Cubic LuYOsCu from first principles

This crystal was derived from LuYOsAg (F-43m; itself made from Lu2OsCd by substitution) by replacing Ag by Cu.

PBEsol: plane-wave DFT (VASP), gave the structure
PET-MAD-S 1.6: machine-learned potential, relaxed for itself
r2SCAN: meta-GGA DFT (GPAW), relaxed for itself
PBE: plane-wave DFT (ABINIT), relaxed for itself

Computing times, on virtual CPUs of a shared server
Method | k-points | One run
PBEsol (VASP) | 9×9×9 | not given
PBE (ABINIT) | 9×9×9 | 2.6 min on 6 CPUs
r2SCAN (GPAW) | 9×9×9 | not given
PET-MAD-S 1.6 | n/a | under 1 s on 1 CPU
One run is the wall time to compute the 4-atom cell from scratch, at fixed geometry with those k-points, plus any analysis of its bands, orbitals and charges, which differs between methods.

The density of states is a broadened average over interpolated bands, and can be 20% or more from the value at the Fermi level itself. The Fermi velocity is from interpolated bands, which at times puts it 10 to 20% too low.

The crystal is cubic, F-43m (No. 216), with a = 6.694 Å. Its sites are Y 4c (1/4, 1/4, 1/4); Cu 4b (0, 0, 1/2); Lu 4d (1/4, 1/4, 3/4); Os 4a (0, 0, 0).

At 0 K, PBEsol finds no imaginary vibration at the zone centre.

Property | Method and value
Formation energy (eV/atom) | PBEsol gives −0.276, PET-MAD-S 1.6 gives −0.321, r2SCAN gives −0.300
Volume per atom (Å³) | PBEsol gives 18.75, PET-MAD-S 1.6 gives 19.29, r2SCAN gives 19.31, PBE gives 19.69
Bulk modulus (GPa) | PBEsol gives 119, PET-MAD-S 1.6 gives 105
Density of states at E_F (states/eV per atom) | PBEsol gives 0.52, r2SCAN gives 0.51, PBE gives 0.56
Shear modulus (GPa) | PBEsol gives 50, PET-MAD-S 1.6 gives 37
Debye temperature from elasticity (K) | PBEsol gives 263, PET-MAD-S 1.6 gives 228
Highest phonon at Γ (cm⁻¹) | PBEsol gives 184, PET-MAD-S 1.6 gives 176
Mean Fermi velocity (10⁵ m/s) | PBEsol gives 5.8, r2SCAN gives 6.0, PBE gives 5.5

It has no band gap in PBEsol. In GPAW, PBEsol gives a formation energy of −0.236 eV/atom.